Crystal record: Sr3ZrAl2O9 (P-3m1)

The starting structure is a calculated one from the Alexandria database (agm004674392).

Our DFT code relaxed the cell in r2SCAN, with our DFT code's soft PAW datasets, plane waves to 500 eV, Gaussian smearing of 0.1 eV. A copy was also relaxed with the hybrid HSE06 (our DFT code), PBEsol (our DFT code) and the machine-learned potential MACE-MPA-0.

Computing times, on virtual CPUs of a shared AMD EPYC server
Method | k-points | One run
r2SCAN (our DFT code) | 7×7×5 | 50 s on 1 CPU
PBEsol (our DFT code) | 7×7×5 | 25 s on 1 CPU
MS-B86bl (VASP) | 7×7×5 | not given
r2SCAN (our DFT code, second run) | 7×7×5 | 26 s on 1 CPU
HSE06 (our DFT code) | 7×7×5 | 52 s on 6 CPUs
HSEsol (our DFT code) | 7×7×5 | 45 s on 6 CPUs
MACE-MPA-0 | n/a | under 1 s on 1 CPU
One run is the wall time to compute the 15-atom cell from scratch, at fixed geometry with those k-points, plus any analysis of its bands, orbitals and charges, which differs between methods.

HSE06 tends to make a metal's bands too wide and its moments too large, so a GGA is often nearer to measurement. The density of states is a broadened average over interpolated bands, and can be 20% or more from the value at the Fermi level itself.

data_Sr3ZrAl2O9
_symmetry_space_group_name_H-M 'P-3m1'
_symmetry_Int_Tables_number 164
_cell_length_a 5.521
_cell_length_b 5.521
_cell_length_c 6.804
_cell_angle_alpha 90
_cell_angle_beta 90
_cell_angle_gamma 120
loop_
_atom_site_label
_atom_site_fract_x
_atom_site_fract_y
_atom_site_fract_z
O1 0 0.5 0
O2 0.3482 0.1741 0.3207
Al1 0.6667 0.3333 0.1588
Sr1 0 0 0
Sr2 0.3333 0.6667 0.321
Zr1 0 0 0.5

Property | r2SCAN | HSE06 | PBEsol | MACE-MPA-0
Formation energy (eV/atom) | −3.079 | −2.797 | −2.909 | −2.968
Volume per atom (Å³) | 11.98 | 11.93 | 11.87 | 12.39
Bulk modulus (GPa) | n/a | n/a | 158 | 151
Density of states within 0.4 eV of E_F (states/eV per atom) | 0.54 | 0.39 | 0.56 | n/a
Shear modulus (GPa) | n/a | n/a | 88 | 68
Debye temperature from elasticity (K) | n/a | n/a | 599 | 533

It has no band gap in r2SCAN, and the states at the Fermi level are mainly O p. It has none in HSE06 or HSEsol either.

At 0 K, r2SCAN finds no imaginary vibration at the zone centre.